Computed properties of Co4Ni2Cu (P3m1)

The starting structure is that of Co (P6_3/mmc), with 2/7 of the Co replaced by Ni and 1/7 of the Co replaced by Cu in one ordered arrangement.

Structure relaxed by PBEsol in our DFT code. Also run on that structure: the hybrid HSE06 (our DFT code). Relaxed separately: the machine-learned potential SevenNet-0 and r2SCAN (our DFT code).

Computing times, on virtual CPUs of a shared AMD EPYC server
Method | k-points | One run
PBEsol (our DFT code) | 16×16×1 | 2.2 min on 2 CPUs
r2SCAN (our DFT code) | 16×16×1 | 2.2 min on 2 CPUs
HSE06 (our DFT code) | 15×15×1 | 4.4 min on 16 CPUs
HISS (our DFT code) | 15×15×1 | 2.6 min on 16 CPUs
SevenNet-0 | n/a | under 1 s on 1 CPU
One run is the wall time to compute the 14-atom cell from scratch, at fixed geometry with those k-points, plus any analysis of its bands, orbitals and charges, which differs between methods.

HSE06 tends to make a metal's bands too wide and its moments too large, so a GGA is often nearer to measurement. The density of states is a broadened average over interpolated bands, and can be 20% or more from the value at the Fermi level itself. The spins were started parallel, and another order may lie lower.

Trigonal, P3m1 (No. 156), with a = 2.460 Å, c = 28.069 Å
Co 1b (1/3, 2/3, 0.1799), 1b (1/3, 2/3, 0.3220), 1c (2/3, 1/3, 0.3921), 1b (1/3, 2/3, 0.4631), 1c (2/3, 1/3, 0.5332), 1b (1/3, 2/3, 0.6045), 1c (2/3, 1/3, 0.6736), 1c (2/3, 1/3, 0.9669)
Ni 1b (1/3, 2/3, 0.0372), 1c (2/3, 1/3, 0.1094), 1c (2/3, 1/3, 0.2508), 1b (1/3, 2/3, 0.8966)
Cu 1b (1/3, 2/3, 0.7480), 1c (2/3, 1/3, 0.8228)

At 0 K, PBEsol finds no imaginary vibration at the zone centre.

Formation energy (eV/atom): PBEsol gives 0.014, SevenNet-0 gives 0.032, r2SCAN gives 0.009
Bulk modulus (GPa): SevenNet-0 gives 150, r2SCAN gives 211
Density of states within 0.4 eV of E_F (states/eV per atom): PBEsol gives 1.00, r2SCAN gives 0.81, HSE06 gives 0.40
Shear modulus (GPa): SevenNet-0 gives 56, r2SCAN gives 93

r2SCAN-L in the program VASP has no result, as it failed a test of convergence.